Relaxed structures: VSn2S6

Sheets with different numbers of (0001) layers were taken from layered VSn2S6, stacked as in the bulk. Each sheet stands free in vacuum, and its atoms and in-plane lattice relaxed.

VSn2S6 (R-3), relaxed in BEEF-vdW (VASP):
{"group": "R-3", "cell": {"a": 6.317, "c": 18.593}, "sites": [["S", "18f", 0.0006, 0.6928, 0.0759], ["Sn", "6c", 0, 0, 0.333], ["V", "3a", 0, 0, 0]]}

A sheet of VSn2S6 (R-3), 1 layer, relaxed in r2SCAN+D3(BJ) (our DFT code):
9
Lattice="6.2203 0 0 -3.1102 5.3869 0 0 0 15.8173" pbc="T T F"
S 1.929 0 6.505
S -0.964 1.67 6.505
S 2.146 3.717 6.505
V 0 0 7.909
Sn 3.11 1.796 7.909
Sn 0 3.591 7.909
S 4.292 0 9.313
S 0.964 1.67 9.313
S -2.146 3.717 9.313

A sheet of VSn2S6 (R-3), 1 layer, relaxed in rVV10 (our DFT code):
9
Lattice="6.3342 0 0 -3.1671 5.4856 0 0 0 15.8173" pbc="T T F"
S 1.94 0 6.483
S -0.97 1.68 6.483
S 2.197 3.806 6.483
V 0 0 7.909
Sn 3.167 1.829 7.909
Sn 0 3.657 7.909
S 4.395 0 9.335
S 0.97 1.68 9.335
S -2.197 3.806 9.335

A sheet of VSn2S6 (R-3), 1 layer, relaxed in BEEF-vdW (VASP):
9
Lattice="6.3058 0 0 -3.1529 5.461 0 0 0 15.8173" pbc="T T F"
S 1.939 0 6.494
S -0.97 1.679 6.494
S 2.183 3.781 6.494
V 0 0 7.909
Sn 3.153 1.82 7.909
Sn 0 3.641 7.909
S 4.366 0 9.323
S 0.97 1.679 9.323
S -2.183 3.781 9.323

A sheet of VSn2S6 (R-3), 2 layers, relaxed in r2SCAN+D3(BJ) (our DFT code):
18
Lattice="6.2317 0 0 -3.1159 5.3968 0 0 0 21.365" pbc="T T F"
S 1.872 0.002 6.444
S 5.294 1.62 6.444
S 2.182 3.775 6.444
Sn 3.116 1.799 7.7
Sn 0 3.598 7.697
V 0 0 8.13
S 0.985 1.708 9.241
S -2.129 3.69 9.241
S 1.144 5.396 9.241
S 2.131 0.09 12.124
S 5.088 1.8 12.124
S 2.129 3.506 12.124
V 3.116 1.799 13.235
Sn 0 0 13.665
Sn 0 3.598 13.668
S 4.053 0.179 14.921
S 1.244 1.797 14.921
S 4.05 3.421 14.921

A sheet of VSn2S6 (R-3), 2 layers, relaxed in rVV10 (our DFT code):
18
Lattice="6.3561 0 0 -3.1781 5.5046 0 0 0 21.365" pbc="T T F"
S 1.873 0.004 6.44
S 5.417 1.62 6.44
S 2.245 3.881 6.44
Sn 3.178 1.835 7.686
Sn 0 3.67 7.679
V 0 0 8.197
S 0.992 1.722 9.29
S -2.183 3.785 9.29
S 1.191 5.503 9.29
S 2.186 0.113 12.075
S 5.165 1.837 12.075
S 2.183 3.555 12.075
V 3.178 1.835 13.168
Sn 0 0 13.679
Sn 0 3.67 13.686
S 4.118 0.215 14.925
S 1.305 1.831 14.925
S 4.111 3.459 14.925

A sheet of VSn2S6 (R-3), 2 layers, relaxed in BEEF-vdW (VASP):
18
Lattice="6.3256 0 0 -3.1628 5.4781 0 0 0 21.365" pbc="T T F"
S 1.879 0.001 6.187
S 5.386 1.627 6.187
S 2.224 3.851 6.187
Sn 3.163 1.826 7.43
Sn 0 3.652 7.428
V 0 0 7.922
S 0.994 1.724 9.011
S -2.167 3.755 9.011
S 1.173 5.477 9.011
S 2.169 0.102 12.355
S 5.153 1.827 12.355
S 2.167 3.549 12.355
V 3.163 1.826 13.443
Sn 0 0 13.935
Sn 0 3.652 13.937
S 4.103 0.199 15.178
S 1.284 1.825 15.178
S 4.101 3.453 15.178
